Relaxed structures: CrZr2NbN4

In CrZr2NbN4, the spins of the Cr atoms were started parallel, alternating in sign from one plane of Cr to the next, or absent. The atoms, the lattice and the sizes of the moments relaxed in each state.

CrZr2NbN4 (I-4m2), spins ferromagnetic, relaxed in PBEsol (VASP):
{"group": "I-4m2", "cell": {"a": 4.437, "c": 8.786}, "sites": [["Cr", "2b", 0, 0, 0.5], ["N", "4e", 0, 0, 0.2613], ["N", "4f", 0, 0.5, 0.0011], ["Nb", "2c", 0, 0.5, 0.25], ["Zr", "2a", 0, 0, 0], ["Zr", "2d", 0, 0.5, 0.75]]}

CrZr2NbN4 (I-4m2), spins alternating (001) planes, relaxed in PBEsol (VASP):
{"group": "I-4m2", "cell": {"a": 4.433, "c": 8.79}, "sites": [["Cr", "2b", 0, 0, 0.5], ["N", "4e", 0, 0, 0.2607], ["N", "4f", 0, 0.5, 0.0013], ["Nb", "2c", 0, 0.5, 0.25], ["Zr", "2a", 0, 0, 0], ["Zr", "2d", 0, 0.5, 0.75]]}

CrZr2NbN4 (started in I-4m2), spins alternating (110) planes, relaxed in PBEsol (VASP):
{"group": "F222", "cell": {"a": 6.262, "b": 6.293, "c": 8.773}, "sites": [["Cr", "4b", 0, 0, 0.5], ["N", "8g", 0, 0, 0.2623], ["N", "8h", 0.25, 0.25, 0.0015], ["Nb", "4c", 0.25, 0.25, 0.25], ["Zr", "4a", 0, 0, 0], ["Zr", "4d", 0.25, 0.25, 0.75]]}

CrZr2NbN4 (started in I-4m2), spins alternating (101) planes, relaxed in PBEsol (VASP):
{"group": "Cm", "cell": {"a": 9.827, "b": 4.453, "c": 8.848, "beta": 116.74}, "sites": [["Cr", "2a", 0.4987, 0, 0.7496], ["Cr", "2a", 0.4996, 0, 0.2505], ["N", "2a", 0.0017, 0.5, 0.001], ["N", "2a", 0.0017, 0.5, 0.501], ["N", "2a", 0.2381, 0.5, 0.8688], ["N", "2a", 0.2386, 0.5, 0.3691], ["N", "2a", 0.2617, 0, 0.6309], ["N", "2a", 0.2621, 0, 0.1311], ["N", "2a", 0.4988, 0.5, 0.7494], ["N", "2a", 0.4988, 0.5, 0.2494], ["Nb", "2a", 0.2512, 0.5, 0.125], ["Nb", "2a", 0.2514, 0.5, 0.6255], ["Zr", "2a", 0.2489, 0, 0.3743], ["Zr", "2a", 0.249, 0, 0.8747], ["Zr", "2a", 0.4997, 0.5, 0.9998], ["Zr", "2a", 0.4998, 0.5, 0.4998]]}

CrZr2NbN4 (I-4m2), no spin, relaxed in PBEsol (VASP):
{"group": "I-4m2", "cell": {"a": 4.422, "c": 8.709}, "sites": [["Cr", "2b", 0, 0, 0.5], ["N", "4e", 0, 0, 0.2579], ["N", "4f", 0, 0.5, 0.0028], ["Nb", "2c", 0, 0.5, 0.25], ["Zr", "2a", 0, 0, 0], ["Zr", "2d", 0, 0.5, 0.75]]}
